Relaxed structures: MgZnO2

In MgZnO2, one Zn atom in 9 was replaced by Al, Ga or Ag. All runs used one cell of 36 atoms, in which the atoms and the lattice relaxed.

Al substituting for Zn in MgZnO2 (P3m1), 1 in 9, relaxed in PBE:
{"group": "R3m", "cell": {"a": 9.892, "c": 15.63}, "sites": [["Al", "3a", 0, 0, 0.8893], ["Mg", "9b", 0.1103, 0.5551, 0.3922], ["Mg", "9b", 0.1107, 0.2214, 0.39], ["Mg", "9b", 0.1108, 0.2217, 0.0571], ["O", "3a", 0, 0, 0.0921], ["O", "3a", 0, 0, 0.4266], ["O", "3a", 0, 0, 0.7731], ["O", "9b", 0.1006, 0.2012, 0.9256], ["O", "9b", 0.1106, 0.2211, 0.598], ["O", "9b", 0.1109, 0.5554, 0.9285], ["O", "18c", 0.0004, 0.3336, 0.0931], ["Zn", "3a", 0, 0, 0.2208], ["Zn", "3a", 0, 0, 0.5543], ["Zn", "18c", 0, 0.3308, 0.5549]]}

Ag substituting for Zn in MgZnO2 (P3m1), 1 in 9, spin-polarized, relaxed in PBE:
{"group": "R3m", "cell": {"a": 9.925, "c": 15.781}, "sites": [["Ag", "3a", 0, 0, 0.8877], ["Mg", "9b", 0.1099, 0.555, 0.3873], ["Mg", "9b", 0.1101, 0.555, 0.7274], ["Mg", "9b", 0.1106, 0.5553, 0.058], ["O", "3a", 0, 0, 0.0956], ["O", "3a", 0, 0, 0.4272], ["O", "3a", 0, 0, 0.7439], ["O", "9b", 0.0891, 0.5446, 0.6019], ["O", "9b", 0.1087, 0.5543, 0.2596], ["O", "9b", 0.1108, 0.5554, 0.9295], ["O", "18c", 0.0004, 0.3322, 0.7611], ["Zn", "3a", 0, 0, 0.2237], ["Zn", "3a", 0, 0, 0.556], ["Zn", "18c", 0.0006, 0.3345, 0.8877]]}
